Relaxed structures: CaAg3Ga2

In CaAg3Ga2, one Ga atom in 12 was replaced by Al or Si. All runs used one cell of 36 atoms, in which the atoms and the lattice relaxed.

CaAg3Ga2 (P6/mmm), relaxed in r2SCAN+D4 (our DFT code):
{"group": "P6/mmm", "cell": {"a": 5.63, "c": 4.273}, "sites": [["Ag", "3g", 0, 0.5, 0.5], ["Ca", "1a", 0, 0, 0], ["Ga", "2c", "1/3", "2/3", 0]]}

CaAg3Ga2 (P6/mmm), relaxed in MS1 (VASP):
{"group": "P6/mmm", "cell": {"a": 5.683, "c": 4.216}, "sites": [["Ag", "3g", 0, 0.5, 0.5], ["Ca", "1a", 0, 0, 0], ["Ga", "2c", "1/3", "2/3", 0]]}

CaAg3Ga2 (P6/mmm), relaxed in HSE06 (our DFT code):
{"group": "P6/mmm", "cell": {"a": 5.685, "c": 4.348}, "sites": [["Ag", "3g", 0, 0.5, 0.5], ["Ca", "1a", 0, 0, 0], ["Ga", "2c", "1/3", "2/3", 0]]}

Al substituting for Ga in CaAg3Ga2 (P6/mmm), 1 in 12, relaxed in r2SCAN (our DFT code):
{"group": "R32", "cell": {"a": 9.786, "c": 25.78}, "sites": [["Ag", "18f", 0.0003, 0.1659, 0.0835], ["Ag", "18f", 0.0007, 0.1673, 0.7496], ["Ag", "18f", 0.0009, 0.1674, 0.5834], ["Al", "3a", 0, 0, 0], ["Ca", "9d", 0, 0.6603, 0], ["Ca", "9e", 0, 0.6664, 0.5], ["Ga", "3b", 0, 0, 0.5], ["Ga", "6c", 0, 0, 0.1672], ["Ga", "6c", 0, 0, 0.3335], ["Ga", "9d", 0, 0.3264, 0], ["Ga", "9e", 0, 0.3333, 0.5]]}

Al substituting for Ga in CaAg3Ga2 (P6/mmm), 1 in 12, relaxed in PBEsol (our DFT code):
{"group": "R32", "cell": {"a": 9.722, "c": 25.469}, "sites": [["Ag", "18f", 0.0003, 0.166, 0.5835], ["Ag", "18f", 0.0007, 0.1673, 0.2497], ["Ag", "18f", 0.001, 0.1674, 0.0834], ["Al", "3b", 0, 0, 0.5], ["Ca", "9d", 0, 0.6665, 0], ["Ca", "9e", 0, 0.661, 0.5], ["Ga", "3a", 0, 0, 0], ["Ga", "6c", 0, 0, 0.1665], ["Ga", "6c", 0, 0, 0.3329], ["Ga", "9d", 0, 0.3333, 0], ["Ga", "9e", 0, 0.3276, 0.5]]}

Al substituting for Ga in CaAg3Ga2 (P6/mmm), 1 in 12, relaxed in MS1 (VASP):
{"group": "R32", "cell": {"a": 9.836, "c": 25.31}, "sites": [["Ag", "18f", 0.0004, 0.1655, 0.5837], ["Ag", "18f", 0.0015, 0.1679, 0.2492], ["Ag", "18f", 0.0017, 0.1681, 0.0833], ["Al", "3b", 0, 0, 0.5], ["Ca", "9d", 0, 0.6667, 0], ["Ca", "9e", 0, 0.6591, 0.5], ["Ga", "3a", 0, 0, 0], ["Ga", "6c", 0, 0, 0.1657], ["Ga", "6c", 0, 0, 0.3323], ["Ga", "9d", 0, 0.3335, 0], ["Ga", "9e", 0, 0.3245, 0.5]]}

Al substituting for Ga in CaAg3Ga2 (P6/mmm), 1 in 12, relaxed in HSE06 (our DFT code):
{"group": "R32", "cell": {"a": 9.841, "c": 26.059}, "sites": [["Ag", "18f", 0.0002, 0.1659, 0.5833], ["Ag", "18f", 0.0008, 0.1673, 0.2497], ["Ag", "18f", 0.001, 0.1674, 0.0834], ["Al", "3b", 0, 0, 0.5], ["Ca", "9d", 0, 0.6665, 0], ["Ca", "9e", 0, 0.6614, 0.5], ["Ga", "3a", 0, 0, 0], ["Ga", "6c", 0, 0, 0.1665], ["Ga", "6c", 0, 0, 0.333], ["Ga", "9d", 0, 0.3336, 0], ["Ga", "9e", 0, 0.3278, 0.5]]}

Si substituting for Ga in CaAg3Ga2 (P6/mmm), 1 in 12, relaxed in r2SCAN (our DFT code):
{"group": "R32", "cell": {"a": 9.788, "c": 25.749}, "sites": [["Ag", "18f", 0.0003, 0.1668, 0.4171], ["Ag", "18f", 0.0004, 0.1665, 0.7507], ["Ag", "18f", 0.0005, 0.1669, 0.9188], ["Ca", "9d", 0, 0.6733, 0], ["Ca", "9e", 0, 0.6671, 0.5], ["Ga", "3b", 0, 0, 0.5], ["Ga", "6c", 0, 0, 0.1654], ["Ga", "6c", 0, 0, 0.3332], ["Ga", "9d", 0, 0.3435, 0], ["Ga", "9e", 0, 0.3359, 0.5], ["Si", "3a", 0, 0, 0]]}

Si substituting for Ga in CaAg3Ga2 (P6/mmm), 1 in 12, relaxed in PBEsol (our DFT code):
{"group": "R32", "cell": {"a": 9.715, "c": 25.46}, "sites": [["Ag", "18f", 0.0002, 0.1668, 0.9171], ["Ag", "18f", 0.0004, 0.1667, 0.4188], ["Ag", "18f", 0.0005, 0.1665, 0.2507], ["Ca", "9d", 0, 0.6671, 0], ["Ca", "9e", 0, 0.6725, 0.5], ["Ga", "3a", 0, 0, 0], ["Ga", "6c", 0, 0, 0.1668], ["Ga", "6c", 0, 0, 0.3346], ["Ga", "9d", 0, 0.3358, 0], ["Ga", "9e", 0, 0.3423, 0.5], ["Si", "3b", 0, 0, 0.5]]}

Si substituting for Ga in CaAg3Ga2 (P6/mmm), 1 in 12, relaxed in r2SCAN+D4 (our DFT code):
{"group": "R32", "cell": {"a": 9.744, "c": 25.608}, "sites": [["Ag", "18f", 0.0002, 0.1668, 0.9172], ["Ag", "18f", 0.0004, 0.1668, 0.4188], ["Ag", "18f", 0.0004, 0.1665, 0.2506], ["Ca", "9d", 0, 0.6671, 0], ["Ca", "9e", 0, 0.673, 0.5], ["Ga", "3a", 0, 0, 0], ["Ga", "6c", 0, 0, 0.1668], ["Ga", "6c", 0, 0, 0.3346], ["Ga", "9d", 0, 0.3361, 0], ["Ga", "9e", 0, 0.3434, 0.5], ["Si", "3b", 0, 0, 0.5]]}

Si substituting for Ga in CaAg3Ga2 (P6/mmm), 1 in 12, relaxed in HSE06 (our DFT code):
{"group": "R32", "cell": {"a": 9.852, "c": 25.999}, "sites": [["Ag", "18f", 0.0002, 0.1664, 0.2507], ["Ag", "18f", 0.0006, 0.1669, 0.4189], ["Ag", "18f", 0.0006, 0.1669, 0.9171], ["Ca", "9d", 0, 0.6671, 0], ["Ca", "9e", 0, 0.674, 0.5], ["Ga", "3a", 0, 0, 0], ["Ga", "6c", 0, 0, 0.1669], ["Ga", "6c", 0, 0, 0.3346], ["Ga", "9d", 0, 0.3358, 0], ["Ga", "9e", 0, 0.3435, 0.5], ["Si", "3b", 0, 0, 0.5]]}
